Relaxed structures: CoNi2Sb

In CoNi2Sb, one Sb atom in 8 was replaced by Si or Pb. All runs used one cell of 32 atoms, in which the atoms and the lattice relaxed.

CoNi2Sb (P4/mmm), relaxed in r2SCAN+SOC:
{"group": "P4/mmm", "cell": {"a": 3.651, "c": 3.725}, "sites": [["Co", "1a", 0, 0, 0], ["Ni", "2e", 0, 0.5, 0.5], ["Sb", "1c", 0.5, 0.5, 0]]}

Si substituting for Sb in CoNi2Sb (P4/mmm), 1 in 8, relaxed in r2SCAN:
{"group": "I4/mmm", "cell": {"a": 10.251, "c": 7.406}, "sites": [["Co", "8i", 0, 0.2408, 0], ["Co", "8j", 0, 0.2495, 0.5], ["Ni", "16k", 0.1256, 0.3744, 0.25], ["Ni", "16m", 0.1213, 0.1213, 0.2418], ["Sb", "2b", 0, 0, 0.5], ["Sb", "4c", 0, 0.5, 0], ["Sb", "8h", 0.2487, 0.2487, 0.5], ["Si", "2a", 0, 0, 0]]}

Si substituting for Sb in CoNi2Sb (P4/mmm), 1 in 8, relaxed in PBEsol:
{"group": "I4/mmm", "cell": {"a": 10.214, "c": 7.393}, "sites": [["Co", "8i", 0, 0.2412, 0], ["Co", "8j", 0, 0.2495, 0.5], ["Ni", "16k", 0.1256, 0.3744, 0.25], ["Ni", "16m", 0.1215, 0.1215, 0.2423], ["Sb", "2b", 0, 0, 0.5], ["Sb", "4c", 0, 0.5, 0], ["Sb", "8h", 0.2487, 0.2487, 0.5], ["Si", "2a", 0, 0, 0]]}

Si substituting for Sb in CoNi2Sb (P4/mmm), 1 in 8, relaxed in r2SCAN+SOC:
{"group": "I4/mmm", "cell": {"a": 10.251, "c": 7.406}, "sites": [["Co", "8i", 0, 0.2408, 0], ["Co", "8j", 0, 0.2495, 0.5], ["Ni", "16k", 0.1256, 0.3744, 0.25], ["Ni", "16m", 0.1213, 0.1213, 0.2417], ["Sb", "2b", 0, 0, 0.5], ["Sb", "4c", 0, 0.5, 0], ["Sb", "8h", 0.2486, 0.2486, 0.5], ["Si", "2a", 0, 0, 0]]}

Si substituting for Sb in CoNi2Sb (P4/mmm), 1 in 8, relaxed in HSE06:
{"group": "I4/mmm", "cell": {"a": 10.216, "c": 7.377}, "sites": [["Co", "8i", 0, 0.2381, 0], ["Co", "8j", 0, 0.2501, 0.5], ["Ni", "16k", 0.1257, 0.3743, 0.25], ["Ni", "16m", 0.1213, 0.1213, 0.2407], ["Sb", "2b", 0, 0, 0.5], ["Sb", "4c", 0, 0.5, 0], ["Sb", "8h", 0.248, 0.248, 0.5], ["Si", "2a", 0, 0, 0]]}

Pb substituting for Sb in CoNi2Sb (P4/mmm), 1 in 8, relaxed in r2SCAN:
{"group": "I4/mmm", "cell": {"a": 10.351, "c": 7.472}, "sites": [["Co", "8i", 0, 0.2545, 0], ["Co", "8j", 0, 0.2508, 0.5], ["Ni", "16k", 0.1247, 0.3753, 0.25], ["Ni", "16m", 0.1267, 0.1267, 0.254], ["Pb", "2a", 0, 0, 0], ["Sb", "2b", 0, 0, 0.5], ["Sb", "4c", 0, 0.5, 0], ["Sb", "8h", 0.2489, 0.2489, 0]]}

Pb substituting for Sb in CoNi2Sb (P4/mmm), 1 in 8, relaxed in PBEsol:
{"group": "I4/mmm", "cell": {"a": 10.311, "c": 7.457}, "sites": [["Co", "8i", 0, 0.2543, 0], ["Co", "8j", 0, 0.2508, 0.5], ["Ni", "16k", 0.1247, 0.3753, 0.25], ["Ni", "16m", 0.1266, 0.1266, 0.2538], ["Pb", "2a", 0, 0, 0], ["Sb", "2b", 0, 0, 0.5], ["Sb", "4c", 0, 0.5, 0], ["Sb", "8h", 0.249, 0.249, 0]]}

Pb substituting for Sb in CoNi2Sb (P4/mmm), 1 in 8, relaxed in r2SCAN+SOC:
{"group": "I4/mmm", "cell": {"a": 10.35, "c": 7.472}, "sites": [["Co", "8i", 0, 0.2543, 0], ["Co", "8j", 0, 0.2508, 0.5], ["Ni", "16k", 0.1247, 0.3753, 0.25], ["Ni", "16m", 0.1266, 0.1266, 0.2538], ["Pb", "2a", 0, 0, 0], ["Sb", "2b", 0, 0, 0.5], ["Sb", "4c", 0, 0.5, 0], ["Sb", "8h", 0.249, 0.249, 0]]}

Pb substituting for Sb in CoNi2Sb (P4/mmm), 1 in 8, relaxed in HSE06:
{"group": "I4/mmm", "cell": {"a": 10.321, "c": 7.423}, "sites": [["Co", "8i", 0, 0.2548, 0], ["Co", "8j", 0, 0.251, 0.5], ["Ni", "16k", 0.1247, 0.3753, 0.25], ["Ni", "16m", 0.1266, 0.1266, 0.254], ["Pb", "2a", 0, 0, 0], ["Sb", "2b", 0, 0, 0.5], ["Sb", "4c", 0, 0.5, 0], ["Sb", "8h", 0.2489, 0.2489, 0]]}
